Relaxed structures: Sc3TaNb2C6

One point defect at a time was put into Sc3TaNb2C6: C vacancy (site 2 of 2); Nb-on-Sc antisite (site 2 of 2). The perfect cell has 36 atoms. Its lattice was held, and the atoms relaxed.

A neutral C vacancy (site 2 of 2) in Sc3TaNb2C6 (C2/m), 36-atom cell, relaxed in r2SCAN:
35
Lattice="-0.9218 -4.7986 -5.3011 -0.9218 4.7986 -5.3011 7.3896 0 -5.3021" pbc="T T T"
C 3.69 -0.003 -14.497
Ta 1.852 0.012 -13.237
Nb 4.612 1.589 -13.238
C 5.571 -0.001 -12.001
Sc 0.933 -1.603 -10.582
Sc 6.415 -1.603 -10.571
Sc 3.703 0.01 -10.613
Sc 0.963 1.566 -10.568
Sc 6.457 1.602 -10.622
Sc 3.691 3.195 -10.597
C 1.846 -3.201 -9.19
C -0.895 -1.593 -9.166
C 4.604 -1.591 -9.194
C 1.833 -0.007 -9.187
C -0.898 1.571 -9.199
C 4.622 1.597 -9.196
C 1.84 3.206 -9.218
Nb 2.879 -1.598 -8.025
Ta -0.054 0.083 -8.016
Nb 5.54 3.203 -7.959
Ta 5.535 0.01 -7.936
Nb 2.78 1.59 -7.933
Nb 0.018 3.199 -7.933
C 3.682 -3.199 -6.709
C 6.465 -1.593 -6.7
C 3.696 -0.007 -6.71
C 0.915 1.583 -6.71
C 6.479 1.592 -6.701
C 3.689 3.205 -6.705
Sc 1.883 0.033 -5.271
Sc 7.379 0.002 -5.319
Sc 4.625 1.594 -5.311
C 0.011 0.026 -3.893
Nb 0.862 1.515 -2.715
C 1.848 0.009 -1.41

A neutral C vacancy (site 2 of 2) in Sc3TaNb2C6 (C2/m), 36-atom cell, relaxed in PBEsol:
35
Lattice="-0.9144 -4.7596 -5.2569 -0.9144 4.7596 -5.2569 7.3292 0 -5.2577" pbc="T T T"
C 3.66 -0.001 -14.384
Ta 1.837 0.011 -13.127
Nb 4.575 1.578 -13.132
C 5.524 -0.002 -11.895
Sc 0.925 -1.59 -10.496
Sc 6.367 -1.59 -10.483
Sc 3.673 0.009 -10.523
Sc 0.952 1.556 -10.482
Sc 6.405 1.588 -10.531
Sc 3.662 3.169 -10.509
C 1.83 -3.174 -9.121
C -0.891 -1.581 -9.101
C 4.568 -1.58 -9.125
C 1.82 -0.005 -9.119
C -0.893 1.561 -9.129
C 4.583 1.584 -9.126
C 1.827 3.178 -9.144
Nb 2.847 -1.585 -7.951
Ta 5.49 0.008 -7.874
Ta -0.048 0.075 -7.943
Nb 2.755 1.577 -7.868
Nb 0.012 3.173 -7.871
Nb 5.497 3.176 -7.89
C 3.653 -3.17 -6.644
C 6.412 -1.582 -6.637
C 3.663 -0.008 -6.645
C 0.908 1.57 -6.646
C 6.427 1.582 -6.639
C 3.661 3.178 -6.641
Sc 7.319 0.002 -5.274
Sc 4.587 1.583 -5.265
Sc 1.864 0.031 -5.228
C 0.011 0.023 -3.869
Nb 0.861 1.508 -2.687
C 1.83 0.011 -1.389

A neutral Nb-on-Sc antisite (site 2 of 2) in Sc3TaNb2C6 (C2/m), 36-atom cell, relaxed in r2SCAN:
36
Lattice="-0.9218 -4.7986 -5.3011 -0.9218 4.7986 -5.3011 7.3896 0 -5.3021" pbc="T T T"
Sc 5.545 -0.002 -15.897
C 3.686 -0.003 -14.496
Nb 4.622 -1.597 -13.254
C 5.557 -0.003 -12.011
Sc 6.467 -1.603 -10.602
Sc 3.698 -0.002 -10.61
Sc 6.467 1.605 -10.595
Sc 3.698 3.196 -10.604
C 1.838 -3.179 -9.243
C -0.882 -1.592 -9.232
C 4.623 -1.593 -9.202
C 1.825 -0.027 -9.243
C -0.913 1.594 -9.189
C 4.619 1.595 -9.195
C 1.856 3.206 -9.185
Nb 5.543 -3.195 -7.952
Ta 5.543 -0.003 -7.952
Nb 2.778 1.593 -7.968
Nb -0.002 -3.206 -7.936
Nb 2.785 -1.599 -7.949
Ta -0.001 0.006 -7.938
C 3.688 -3.204 -6.715
C 0.92 -1.593 -6.719
C 6.464 -1.593 -6.703
C 3.701 -0.001 -6.715
C 0.937 1.619 -6.661
C 6.468 1.595 -6.71
C 3.657 3.206 -6.672
C 0.95 4.771 -6.661
Sc 1.849 -3.195 -5.301
Sc 1.849 0 -5.301
Sc 4.62 1.605 -5.31
Nb 1.849 3.195 -5.301
C -0.003 -0.001 -3.888
Nb 0.912 -1.599 -2.654
Ta 3.698 0.006 -2.665

A neutral Nb-on-Sc antisite (site 2 of 2) in Sc3TaNb2C6 (C2/m), 36-atom cell, relaxed in PBEsol:
36
Lattice="-0.9144 -4.7596 -5.2569 -0.9144 4.7596 -5.2569 7.3292 0 -5.2577" pbc="T T T"
Sc 5.5 -0.002 -15.765
C 3.658 -0.002 -14.383
Nb 4.584 -1.585 -13.143
C 5.509 -0.002 -11.903
Sc 3.667 -0.002 -10.521
Sc 6.414 1.592 -10.507
Sc 3.667 3.17 -10.515
C 1.824 -3.154 -9.17
C -0.879 -1.581 -9.159
C 1.814 -0.025 -9.169
C 4.584 -1.582 -9.133
C -0.907 1.582 -9.122
C 4.581 1.584 -9.126
C 1.839 3.178 -9.116
Nb -0.001 -3.18 -7.872
Nb 5.498 -3.17 -7.886
Nb 2.76 -1.586 -7.884
Ta 0 0.006 -7.873
Ta 5.498 -0.003 -7.886
Nb 2.753 1.579 -7.899
C 0.913 -1.582 -6.655
C 3.659 -3.178 -6.65
C 6.412 -1.582 -6.639
C 3.669 0 -6.65
C 0.929 1.605 -6.602
C 6.415 1.584 -6.646
C 3.632 3.178 -6.612
C 0.939 4.735 -6.602
Sc 1.833 -3.169 -5.257
Sc -0.915 -1.59 -5.257
Sc 1.833 -0.001 -5.257
Sc 4.582 1.592 -5.265
Nb 1.833 3.169 -5.257
C -0.002 0 -3.864
Nb 0.907 -1.586 -2.63
Ta 3.667 0.006 -2.641
